Monoclinic WTa3Si2Ge2 from first principles

This crystal was derived from WTi3Si2Ge2 (Pm; itself made from TiSi by substitution) by replacing Ti by Ta.

How was it computed?
We optimised the atoms and lattice with plane-wave r2SCAN in VASP, keeping the symmetry. For comparison we relaxed it with PBEsol (GPAW) and the machine-learned potential SevenNet-0.

Computing times, on virtual CPUs of a shared Intel Xeon server
Method | k-points | One run
r2SCAN (VASP) | 7×11×4 | not given
r2SCAN (GPAW) | 7×11×4 | 4.8 min on 8 CPUs
PBEsol (GPAW) | 7×11×4 | 2.4 min on 6 CPUs
rSCAN (GPAW) | 7×11×4 | 5.6 min on 6 CPUs
SevenNet-0 | n/a | under 1 s on 1 CPU
One run is the wall time to compute the 8-atom cell from scratch, at fixed geometry with those k-points, plus any analysis of its bands, orbitals and charges, which differs between methods.

The density of states is a broadened average over interpolated bands, and can be 20% or more from the value at the Fermi level itself.

Where are the atoms?
data_WTa3Si2Ge2
_symmetry_space_group_name_H-M 'Pm'
_symmetry_Int_Tables_number 6
_cell_length_a 5.541
_cell_length_b 3.004
_cell_length_c 7.727
_cell_angle_alpha 90
_cell_angle_beta 90.15
_cell_angle_gamma 90
loop_
_atom_site_label
_atom_site_fract_x
_atom_site_fract_y
_atom_site_fract_z
Si1 0.3472 0 0.758
Si2 0.8312 0.5 0.2466
Ta1 0.0391 0 0.4834
Ta2 0.5367 0.5 0.5162
Ta3 0.0386 0 0.0161
Ge1 0.386 0 0.2441
Ge2 0.8791 0.5 0.7517
W1 0.536 0.5 0.9839

What does the calculation predict?
Property | r2SCAN | PBEsol | SevenNet-0
Formation energy (eV/atom) | −0.101 | −0.198 | −0.312
Volume per atom (Å³) | 16.08 | 15.83 | 16.56
Bulk modulus (GPa) | n/a | n/a | 178
Density of states at E_F (states/eV per atom) | 0.41 | 0.44 | n/a

It has no band gap in r2SCAN, and the states at the Fermi level are mainly Ta d and W d.

What is known of its stability?
At 0 K, SevenNet-0 finds no imaginary vibration in a supercell of 64 atoms.